Relaxed structures: AgP2VS6

In a sheet of AgP2VS6, one P atom in 4 was replaced by Mg, Zn or Sb. All runs used one cell of 20 atoms, in which the atoms and the in-plane lattice relaxed.

A sheet of AgP2VS6, spin-polarized, not the ground state, relaxed in HSE06:
20
Lattice="6.0368 0 0 0 10.6292 0 0 0 16.7723" pbc="T T F"
S 3.657 1.13 6.542
S 0.639 9.499 6.542
S 0.485 2.874 6.781
S 3.504 7.756 6.781
S 3.528 4.497 6.94
S 0.509 6.132 6.94
P 4.545 2.716 7.288
P 1.527 7.913 7.288
Ag 1.509 0.694 8.386
V 1.509 4.332 8.386
V 4.528 6.297 8.386
Ag 4.528 9.935 8.386
P 4.51 2.716 9.484
P 1.492 7.913 9.484
S 5.527 4.497 9.833
S 2.509 6.132 9.833
S 2.533 2.874 9.992
S 5.551 7.756 9.992
S 5.398 1.13 10.23
S 2.38 9.499 10.23

A sheet of AgP2VS6, spin-polarized, not the ground state, relaxed in r2SCAN (doubtful: the run may have ended in a false, metastable or unconverged electronic or spin state):
20
Lattice="5.8947 0 0 0 10.7233 0 0 0 16.7723" pbc="T T F"
S 3.578 1.106 6.526
S 0.631 9.618 6.526
S 0.529 2.891 6.84
S 3.477 7.832 6.84
S 3.429 4.494 6.881
S 0.481 6.229 6.881
P 4.465 2.688 7.279
P 1.518 8.036 7.279
Ag 1.474 0.692 8.386
V 1.474 4.608 8.386
V 4.421 6.116 8.386
Ag 4.421 10.031 8.386
P 4.377 2.688 9.493
P 1.429 8.036 9.493
S 2.418 2.891 9.932
S 5.413 4.494 9.891
S 2.466 6.229 9.891
S 5.365 7.832 9.932
S 5.264 1.106 10.247
S 2.316 9.618 10.247

A sheet of AgP2VS6, spin-polarized, not the ground state, relaxed in r2SCAN+D3(BJ)-ATM:
20
Lattice="6.0309 0 0 0 10.4612 0 0 0 16.7723" pbc="T T F"
S 3.645 1.042 6.548
S 0.63 9.419 6.548
S 0.481 2.806 6.761
S 3.497 7.655 6.761
S 3.519 4.417 6.941
S 0.503 6.044 6.941
P 4.531 2.633 7.282
P 1.516 7.829 7.282
Ag 1.508 0.794 8.386
V 1.508 4.228 8.386
V 4.523 6.233 8.386
Ag 4.523 9.667 8.386
P 4.515 2.633 9.491
P 1.499 7.829 9.491
S 5.528 4.417 9.831
S 2.512 6.044 9.831
S 2.534 2.806 10.011
S 5.55 7.655 10.011
S 5.401 1.042 10.225
S 2.386 9.419 10.225

Mg substituting for P in a sheet of AgP2VS6, 1 in 4, spin-polarized, not the ground state, relaxed in HSE06:
20
Lattice="6.0826 -0.1767 0 -0.3491 10.9571 0 0 0 16.7723" pbc="T T F"
S 3.514 1.426 6.003
S 0.245 3.304 6.536
S -0.214 10.304 6.922
P 4.361 2.861 7.03
S 3.347 4.678 6.965
Mg 1.342 8.557 7.174
S 3.711 7.954 7.293
S 0.404 6.336 7.414
Ag 1.525 1.235 7.614
V 1.335 4.378 8.396
V 4.492 6.175 8.616
Ag 4.212 9.82 8.637
P 4.313 2.526 9.23
P 1.395 7.734 9.639
S 2.326 2.594 9.728
S 5.233 0.887 9.914
S 5.365 4.172 9.906
S 2.447 5.956 10.021
S 2.381 9.396 10.283
S 5.602 7.511 10.402

Mg substituting for P in a sheet of AgP2VS6, 1 in 4, spin-polarized, not the ground state, relaxed in PBEsol:
20
Lattice="5.8322 -0.206 0 -0.3851 11.0252 0 0 0 16.7723" pbc="T T F"
S 3.407 1.362 5.973
S 0.426 3.232 6.591
S 3.255 4.655 6.896
P 4.302 2.765 7.016
S 5.445 10.169 6.962
Mg 1.138 8.622 7.134
S 0.344 6.334 7.332
S 3.464 7.894 7.431
Ag 1.564 1.03 7.632
V 1.411 4.641 8.369
V 4.166 6.13 8.52
Ag 3.88 9.893 8.805
P 4.179 2.522 9.229
S 2.174 2.635 9.591
P 1.237 7.95 9.613
S 5.207 4.249 9.805
S 5.081 0.912 9.975
S 2.303 6.05 9.997
S 5.167 7.439 10.32
S 2.152 9.504 10.534

Mg substituting for P in a sheet of AgP2VS6, 1 in 4, spin-polarized, not the ground state, relaxed in r2SCAN:
20
Lattice="5.9707 -0.1977 0 -0.3781 11.0373 0 0 0 16.7723" pbc="T T F"
S 3.399 1.319 6.119
S 0.331 3.118 6.626
S 3.301 4.619 6.861
Mg 1.211 8.528 7.045
S -0.249 10.364 6.955
P 4.352 2.755 7.063
S 0.335 6.3 7.25
S 3.596 8 7.273
Ag 1.613 0.974 7.942
V 1.439 4.627 8.374
V 4.3 6.198 8.464
Ag 4.021 9.91 8.706
P 4.273 2.561 9.276
P 1.279 8 9.563
S 2.297 2.682 9.74
S 5.304 4.275 9.827
S 5.193 0.926 9.964
S 2.351 6.124 9.962
S 5.356 7.552 10.281
S 2.223 9.565 10.433

Mg substituting for P in a sheet of AgP2VS6, 1 in 4, spin-polarized, not the ground state, relaxed in r2SCAN+D3(BJ)-ATM:
20
Lattice="6.0315 -0.1535 0 -0.3073 10.8556 0 0 0 16.7723" pbc="T T F"
S 3.456 1.308 6.124
S 0.291 3.133 6.588
S 3.338 4.595 6.933
S -0.174 10.24 6.941
P 4.349 2.767 7.08
Mg 1.283 8.409 7.059
S 0.351 6.185 7.256
S 3.679 7.908 7.254
Ag 1.567 1.121 7.87
V 1.352 4.347 8.396
V 4.476 6.172 8.476
Ag 4.166 9.783 8.679
P 4.33 2.53 9.303
P 1.425 7.848 9.532
S 2.345 2.617 9.819
S 5.361 4.22 9.892
S 2.467 6.01 9.897
S 5.262 0.903 9.987
S 5.535 7.512 10.238
S 2.385 9.413 10.4

Zn substituting for P in a sheet of AgP2VS6, 1 in 4, spin-polarized, not the ground state, relaxed in HSE06:
20
Lattice="6.0356 -0.1124 0 -0.2187 10.8537 0 0 0 16.7723" pbc="T T F"
S 3.55 1.37 6.051
S 0.311 3.205 6.528
S 3.371 4.665 6.924
P 4.384 2.847 7.03
S -0.019 10.096 6.964
S 3.683 7.989 7.245
S 0.409 6.281 7.265
Zn 1.381 8.392 7.32
Ag 1.582 1.145 7.663
V 1.36 4.391 8.345
V 4.524 6.185 8.551
Ag 4.284 9.785 8.652
P 4.335 2.56 9.234
S 2.351 2.63 9.728
P 1.465 7.793 9.7
S 5.26 0.929 9.93
S 5.38 4.224 9.882
S 2.483 5.98 9.952
S 5.597 7.558 10.361
S 2.477 9.387 10.398

Zn substituting for P in a sheet of AgP2VS6, 1 in 4, spin-polarized, not the ground state, relaxed in PBEsol:
20
Lattice="5.7477 -0.102 0 -0.1853 10.9222 0 0 0 16.7723" pbc="T T F"
S 3.426 1.31 6.051
S 0.495 3.175 6.605
S 3.272 4.662 6.869
P 4.287 2.78 7.025
S -0.084 10.154 6.96
S 0.446 6.347 7.153
S 3.521 7.919 7.358
Zn 1.295 8.521 7.363
Ag 1.582 0.977 7.738
V 1.354 4.687 8.327
V 4.257 6.147 8.445
Ag 3.988 9.89 8.786
P 4.184 2.564 9.234
S 2.196 2.703 9.615
P 1.319 7.994 9.653
S 5.204 4.323 9.795
S 2.365 6.084 9.902
S 5.102 0.965 9.975
S 5.167 7.491 10.288
S 2.248 9.511 10.581

Zn substituting for P in a sheet of AgP2VS6, 1 in 4, spin-polarized, not the ground state, relaxed in r2SCAN:
20
Lattice="5.9315 -0.1378 0 -0.2596 10.9073 0 0 0 16.7723" pbc="T T F"
S 3.478 1.285 6.099
S 0.406 3.087 6.598
S 3.335 4.608 6.823
S -0.072 10.131 6.948
P 4.389 2.75 7.036
S 0.365 6.282 7.199
S 3.54 7.99 7.265
Zn 1.253 8.414 7.317
Ag 1.659 0.93 7.881
V 1.46 4.605 8.331
V 4.305 6.183 8.424
Ag 4.097 9.848 8.709
P 4.3 2.564 9.249
S 2.324 2.669 9.7
P 1.319 7.976 9.65
S 5.316 4.286 9.799
S 2.383 6.092 9.937
S 5.228 0.94 9.952
S 5.348 7.542 10.3
S 2.287 9.514 10.506

Zn substituting for P in a sheet of AgP2VS6, 1 in 4, spin-polarized, not the ground state, relaxed in r2SCAN+D3(BJ)-ATM:
20
Lattice="5.9811 -0.096 0 -0.1896 10.7297 0 0 0 16.7723" pbc="T T F"
S 3.515 1.269 6.124
S 0.368 3.084 6.57
S 3.362 4.581 6.892
S -0.002 9.999 6.924
P 4.381 2.755 7.061
S 0.381 6.175 7.195
S 3.627 7.9 7.223
Zn 1.34 8.302 7.317
Ag 1.624 1.027 7.846
V 1.382 4.349 8.359
V 4.473 6.158 8.425
Ag 4.223 9.719 8.674
P 4.352 2.538 9.282
P 1.449 7.835 9.615
S 2.368 2.609 9.782
S 5.364 4.242 9.863
S 2.49 5.993 9.881
S 5.294 0.92 9.973
S 5.502 7.5 10.253
S 2.422 9.381 10.462

Sb substituting for P in a sheet of AgP2VS6, 1 in 4, spin-polarized, not the ground state, relaxed in HSE06:
20
Lattice="6.1474 -0.0488 0 -0.0843 10.873 0 0 0 16.7723" pbc="T T F"
S 3.659 1.511 5.984
S 0.424 3.1 6.604
S 0.941 10.36 6.817
S 3.525 4.729 6.908
S 0.396 6.264 6.946
P 4.568 2.916 6.994
S 3.862 8.022 7.015
Ag 4.568 10.491 7.386
Sb 1.572 8.272 7.492
V 1.445 4.431 8.279
V 4.61 6.305 8.515
P 4.474 2.627 9.176
Ag 1.598 0.38 9.295
S 2.488 2.793 9.703
S 5.15 0.878 9.796
S 5.551 4.315 9.76
S 2.503 6.072 9.912
P 1.432 7.876 9.932
S 5.592 7.543 10.301
S 2.271 9.356 10.909

Sb substituting for P in a sheet of AgP2VS6, 1 in 4, spin-polarized, not the ground state, relaxed in PBEsol:
20
Lattice="5.9762 0.0427 0 0.0788 10.67 0 0 0 16.7723" pbc="T T F"
S 3.523 1.423 6.07
S 0.507 2.956 6.679
S 0.948 10.376 6.771
S 0.459 6.106 6.886
P 4.48 2.851 7.019
S 3.44 4.686 6.971
S 3.95 7.965 7.057
Sb 1.621 8.249 7.411
Ag 4.485 10.322 7.683
V 1.363 4.48 8.307
V 4.679 6.142 8.473
Ag 1.741 0.395 9.066
P 4.383 2.575 9.213
S 2.391 2.757 9.692
S 5.472 4.305 9.815
S 2.576 6.004 9.808
S 5.13 0.857 9.875
P 1.501 7.822 9.879
S 5.506 7.541 10.233
S 2.396 9.316 10.813

Sb substituting for P in a sheet of AgP2VS6, 1 in 4, spin-polarized, not the ground state, relaxed in r2SCAN:
20
Lattice="6.0797 0.0147 0 0.0289 10.8539 0 0 0 16.7723" pbc="T T F"
S 3.584 1.473 6.121
S 0.867 10.309 6.648
S 0.453 3.016 6.663
S 0.467 6.192 6.861
S 3.512 4.726 7.007
S 3.931 8.045 7.011
P 4.565 2.889 7.055
Sb 1.605 8.273 7.401
Ag 4.501 10.476 7.708
V 1.398 4.556 8.342
V 4.686 6.306 8.505
Ag 1.745 0.459 8.883
P 4.462 2.636 9.252
S 2.478 2.788 9.729
S 5.547 4.364 9.838
S 5.245 0.939 9.901
S 2.579 6.146 9.922
P 1.513 7.951 9.877
S 5.607 7.643 10.254
S 2.34 9.5 10.746

Sb substituting for P in a sheet of AgP2VS6, 1 in 4, spin-polarized, not the ground state, relaxed in r2SCAN+D3(BJ)-ATM:
20
Lattice="6.0998 -0.018 0 -0.0303 10.7401 0 0 0 16.7723" pbc="T T F"
S 3.623 1.391 6.136
S 0.462 2.984 6.644
S 0.785 10.231 6.687
S 3.522 4.651 6.929
S 0.411 6.131 6.915
S 3.866 7.963 6.943
P 4.56 2.835 7.062
Sb 1.549 8.186 7.384
Ag 4.441 10.315 7.803
V 1.472 4.348 8.302
V 4.593 6.291 8.486
Ag 1.745 0.426 8.949
P 4.5 2.617 9.262
S 2.501 2.756 9.776
S 5.546 4.334 9.795
S 5.265 0.91 9.916
S 2.512 6.05 9.881
P 1.452 7.861 9.851
S 5.564 7.572 10.25
S 2.329 9.37 10.751
